Relaxed structures: Mo3Ge

The amount of Co in Mo3Ge was varied, by putting it in place of one Ge atom in cells of 32 and 16 atoms. In each cell the atoms and the lattice relaxed.

Mo3Ge (Pm-3n), relaxed in N12 (VASP):
{"group": "Pm-3n", "cell": {"a": 4.916}, "sites": [["Ge", "2a", 0, 0, 0], ["Mo", "6c", 0, 0.5, 0.25]]}

Co substituting for Ge in Mo3Ge (Pm-3n), 12.5% Co, relaxed in PBEsol (our DFT code):
{"group": "Im-3", "cell": {"a": 9.796}, "sites": [["Co", "2a", 0, 0, 0], ["Ge", "6b", 0, 0, 0.5], ["Ge", "8c", 0.25, 0.25, 0.25], ["Mo", "24g", 0, 0.1246, 0.2466], ["Mo", "24g", 0, 0.3748, 0.2487]]}

Co substituting for Ge in Mo3Ge (Pm-3n), 12.5% Co, relaxed in N12 (VASP):
{"group": "Im-3", "cell": {"a": 9.813}, "sites": [["Co", "2a", 0, 0, 0], ["Ge", "6b", 0, 0, 0.5], ["Ge", "8c", 0.25, 0.25, 0.25], ["Mo", "24g", 0, 0.1247, 0.2469], ["Mo", "24g", 0, 0.3749, 0.2485]]}

Co substituting for Ge in Mo3Ge (Pm-3n), 12.5% Co, relaxed in r2SCAN (VASP):
{"group": "Im-3", "cell": {"a": 9.86}, "sites": [["Co", "2a", 0, 0, 0], ["Ge", "6b", 0, 0, 0.5], ["Ge", "8c", 0.25, 0.25, 0.25], ["Mo", "24g", 0, 0.1245, 0.2467], ["Mo", "24g", 0, 0.3748, 0.2487]]}

Co substituting for Ge in Mo3Ge (Pm-3n), 12.5% Co, relaxed in HSE06 (our DFT code):
{"group": "Im-3", "cell": {"a": 9.799}, "sites": [["Co", "2a", 0, 0, 0], ["Ge", "6b", 0, 0, 0.5], ["Ge", "8c", 0.25, 0.25, 0.25], ["Mo", "24g", 0, 0.1244, 0.2466], ["Mo", "24g", 0, 0.375, 0.2487]]}

Co substituting for Ge in Mo3Ge (Pm-3n), 25% Co, spin-polarized, relaxed in PBEsol (our DFT code):
{"group": "Fm-3", "cell": {"a": 9.78}, "sites": [["Co", "4a", 0, 0, 0], ["Ge", "4b", 0, 0, 0.5], ["Ge", "8c", 0.25, 0.25, 0.25], ["Mo", "48h", 0, 0.1251, 0.2471]]}

Co substituting for Ge in Mo3Ge (Pm-3n), 25% Co, spin-polarized, relaxed in N12 (VASP):
{"group": "Fm-3", "cell": {"a": 9.797}, "sites": [["Co", "4a", 0, 0, 0], ["Ge", "4b", 0, 0, 0.5], ["Ge", "8c", 0.25, 0.25, 0.25], ["Mo", "48h", 0, 0.125, 0.2476]]}

Co substituting for Ge in Mo3Ge (Pm-3n), 25% Co, spin-polarized, relaxed in r2SCAN (VASP) (doubtful):
{"group": "Fm-3", "cell": {"a": 9.853}, "sites": [["Co", "4a", 0, 0, 0], ["Ge", "4b", 0, 0, 0.5], ["Ge", "8c", 0.25, 0.25, 0.25], ["Mo", "48h", 0, 0.1252, 0.2478]]}

Co substituting for Ge in Mo3Ge (Pm-3n), 25% Co, spin-polarized, relaxed in HSE06 (our DFT code) (doubtful):
{"group": "Fm-3", "cell": {"a": 9.812}, "sites": [["Co", "4a", 0, 0, 0], ["Ge", "4b", 0, 0, 0.5], ["Ge", "8c", 0.25, 0.25, 0.25], ["Mo", "48h", 0, 0.1249, 0.249]]}
